Relaxed structures: NbSi2

Films of NbSi2 with (001) faces were cut to different thicknesses. Each has the bulk's composition, and bare surfaces. The in-plane lattice was held at the bulk's, and all atoms relaxed.

The (001) surface of NbSi2 (I4/mmm), 4.1 Å film, relaxed in LDA (GPAW):
3
Lattice="3.239 0 0 0 3.239 0 0 0 15.7437" pbc="T T F"
Si 0 0 6.666
Nb 1.619 1.619 7.872
Si 0 0 9.077

The (001) surface of NbSi2 (I4/mmm), 8.2 Å film, relaxed in LDA (GPAW):
6
Lattice="3.239 0 0 0 3.239 0 0 0 19.8253" pbc="T T F"
Si 0 0 6.784
Nb 1.619 1.619 7.89
Si 0 0 9.286
Si 1.619 1.619 10.54
Nb 0 0 11.936
Si 1.619 1.619 13.041

The (001) surface of NbSi2 (I4/mmm), 12.2 Å film, relaxed in LDA (GPAW):
9
Lattice="3.239 0 0 0 3.239 0 0 0 23.9069" pbc="T T F"
Si 0 0 6.803
Nb 1.619 1.619 7.895
Si 0 0 9.299
Si 1.619 1.619 10.589
Nb 0 0 11.953
Si 1.619 1.619 13.318
Si 0 0 14.608
Nb 1.619 1.619 16.012
Si 0 0 17.104

The (001) surface of NbSi2 (I4/mmm), 16.3 Å film, relaxed in LDA (GPAW):
12
Lattice="3.239 0 0 0 3.239 0 0 0 27.9885" pbc="T T F"
Si 0 0 6.815
Nb 1.619 1.619 7.903
Si 0 0 9.309
Si 1.619 1.619 10.602
Nb 0 0 11.958
Si 1.619 1.619 13.333
Si 0 0 14.656
Nb 1.619 1.619 16.03
Si 0 0 17.387
Si 1.619 1.619 18.679
Nb 0 0 20.085
Si 1.619 1.619 21.173
